Relaxed structures: W2Ru7Co

Shear strain was applied to W2Ru7Co between [1-100] and [0001]. The strain is the decrease of the right angle between them, in hundredths of a radian. Only the atoms relaxed in the strained cells.

W2Ru7Co (P3m1), spin-polarized, relaxed in PBEsol:
{"group": "P3m1", "cell": {"a": 2.706, "c": 21.348}, "sites": [["Co", "1b", "1/3", "2/3", 0.6526], ["Ru", "1b", "1/3", "2/3", 0.2532], ["Ru", "1b", "1/3", "2/3", 0.4511], ["Ru", "1b", "1/3", "2/3", 0.8439], ["Ru", "1c", "2/3", "1/3", 0.1534], ["Ru", "1c", "2/3", "1/3", 0.3514], ["Ru", "1c", "2/3", "1/3", 0.7463], ["Ru", "1c", "2/3", "1/3", 0.9436], ["W", "1b", "1/3", "2/3", 0.0487], ["W", "1c", "2/3", "1/3", 0.5559]]}

W2Ru7Co (P3m1), +2.25% shear strain between [1-100] and [0001], spin-polarized, relaxed in PBEsol:
{"group": "Cm", "cell": {"a": 4.688, "b": 2.706, "c": 21.349, "beta": 91.29}, "sites": [["Co", "2a", 0.1649, 0.5, 0.6526], ["Ru", "2a", 0.1651, 0.5, 0.8439], ["Ru", "2a", 0.1662, 0.5, 0.2532], ["Ru", "2a", 0.1722, 0.5, 0.4511], ["Ru", "2a", 0.3287, 0, 0.7463], ["Ru", "2a", 0.3302, 0, 0.1534], ["Ru", "2a", 0.3346, 0, 0.9436], ["Ru", "2a", 0.336, 0, 0.3514], ["W", "2a", 0.166, 0.5, 0.0487], ["W", "2a", 0.336, 0, 0.5559]]}

W2Ru7Co (P3m1), +2.25% shear strain between [1-100] and [0001], spin-polarized, relaxed in r2SCAN (doubtful):
{"group": "Cm", "cell": {"a": 4.712, "b": 2.721, "c": 21.492, "beta": 91.29}, "sites": [["Co", "2a", 0.1653, 0.5, 0.6526], ["Ru", "2a", 0.1632, 0.5, 0.8446], ["Ru", "2a", 0.1666, 0.5, 0.253], ["Ru", "2a", 0.1743, 0.5, 0.4503], ["Ru", "2a", 0.3261, 0, 0.7482], ["Ru", "2a", 0.3296, 0, 0.1534], ["Ru", "2a", 0.3334, 0, 0.9442], ["Ru", "2a", 0.3371, 0, 0.3506], ["W", "2a", 0.1652, 0.5, 0.0489], ["W", "2a", 0.3391, 0, 0.5542]]}

W2Ru7Co (P3m1), +4.5% shear strain between [1-100] and [0001], spin-polarized, relaxed in PBEsol:
{"group": "Cm", "cell": {"a": 4.689, "b": 2.706, "c": 21.353, "beta": 92.58}, "sites": [["Co", "2a", 0.1639, 0.5, 0.6526], ["Ru", "2a", 0.1633, 0.5, 0.8439], ["Ru", "2a", 0.1657, 0.5, 0.2532], ["Ru", "2a", 0.1786, 0.5, 0.4509], ["Ru", "2a", 0.3235, 0, 0.7464], ["Ru", "2a", 0.3263, 0, 0.1535], ["Ru", "2a", 0.3356, 0, 0.9436], ["Ru", "2a", 0.3389, 0, 0.3514], ["W", "2a", 0.1661, 0.5, 0.0487], ["W", "2a", 0.3381, 0, 0.5559]]}

W2Ru7Co (P3m1), +4.5% shear strain between [1-100] and [0001], spin-polarized, relaxed in r2SCAN (doubtful):
{"group": "Cm", "cell": {"a": 4.713, "b": 2.721, "c": 21.496, "beta": 92.58}, "sites": [["Co", "2a", 0.1672, 0.5, 0.6525], ["Ru", "2a", 0.1582, 0.5, 0.8447], ["Ru", "2a", 0.1665, 0.5, 0.2529], ["Ru", "2a", 0.1828, 0.5, 0.4502], ["Ru", "2a", 0.3174, 0, 0.7484], ["Ru", "2a", 0.325, 0, 0.1536], ["Ru", "2a", 0.3322, 0, 0.9442], ["Ru", "2a", 0.3413, 0, 0.3505], ["W", "2a", 0.1639, 0.5, 0.049], ["W", "2a", 0.3454, 0, 0.5541]]}

W2Ru7Co (P3m1), +6.75% shear strain between [1-100] and [0001], spin-polarized, relaxed in PBEsol:
{"group": "Cm", "cell": {"a": 4.69, "b": 2.706, "c": 21.36, "beta": 93.87}, "sites": [["Co", "2a", 0.1636, 0.5, 0.6525], ["Ru", "2a", 0.1609, 0.5, 0.844], ["Ru", "2a", 0.165, 0.5, 0.2532], ["Ru", "2a", 0.187, 0.5, 0.4507], ["Ru", "2a", 0.3172, 0, 0.7466], ["Ru", "2a", 0.3209, 0, 0.1537], ["Ru", "2a", 0.3364, 0, 0.9436], ["Ru", "2a", 0.3425, 0, 0.3513], ["W", "2a", 0.1676, 0.5, 0.0486], ["W", "2a", 0.3389, 0, 0.5559]]}
